Relaxed structures: CaYAl8

A uniaxial stress strained CaYAl8 along [010]. Positive strain is tensile. Indices refer to the conventional cell of the ordered crystal (Cmmm). On the tetragonal axes of the simpler crystal in which Ca and Y aren't told apart, [010] is of the type <001>. The atoms and the rest of the lattice relaxed, so that the only stress is the imposed one.

CaYAl8 (Cmmm), -1.2% uniaxial strain along [010], relaxed in PBE (Quantum ESPRESSO):
{"group": "Cmmm", "cell": {"a": 6.032, "b": 11.304, "c": 6.007}, "sites": [["Al", "4i", 0, 0.3892, 0], ["Al", "4j", 0, 0.1114, 0.5], ["Al", "8m", 0.25, 0.25, 0.2508], ["Ca", "2a", 0, 0, 0], ["Y", "2c", 0, 0.5, 0.5]]}

CaYAl8 (Cmmm), +1.2% uniaxial strain along [010], relaxed in PBE (Quantum ESPRESSO):
{"group": "Cmmm", "cell": {"a": 5.965, "b": 11.578, "c": 5.94}, "sites": [["Al", "4i", 0, 0.391, 0], ["Al", "4j", 0, 0.11, 0.5], ["Al", "8m", 0.25, 0.25, 0.2502], ["Ca", "2a", 0, 0, 0], ["Y", "2c", 0, 0.5, 0.5]]}

CaYAl8 (Cmmm), +2.4% uniaxial strain along [010], relaxed in PBE (Quantum ESPRESSO):
{"group": "Cmmm", "cell": {"a": 5.935, "b": 11.716, "c": 5.914}, "sites": [["Al", "4i", 0, 0.3917, 0], ["Al", "4j", 0, 0.1094, 0.5], ["Al", "8m", 0.25, 0.25, 0.2497], ["Ca", "2a", 0, 0, 0], ["Y", "2c", 0, 0.5, 0.5]]}

CaYAl8 (Cmmm), +2.4% uniaxial strain along [010], other dimensions held, relaxed in PBE (Quantum ESPRESSO):
{"group": "Cmmm", "cell": {"a": 5.999, "b": 11.716, "c": 5.972}, "sites": [["Al", "4i", 0, 0.3911, 0], ["Al", "4j", 0, 0.1101, 0.5], ["Al", "8m", 0.25, 0.25, 0.2501], ["Ca", "2a", 0, 0, 0], ["Y", "2c", 0, 0.5, 0.5]]}
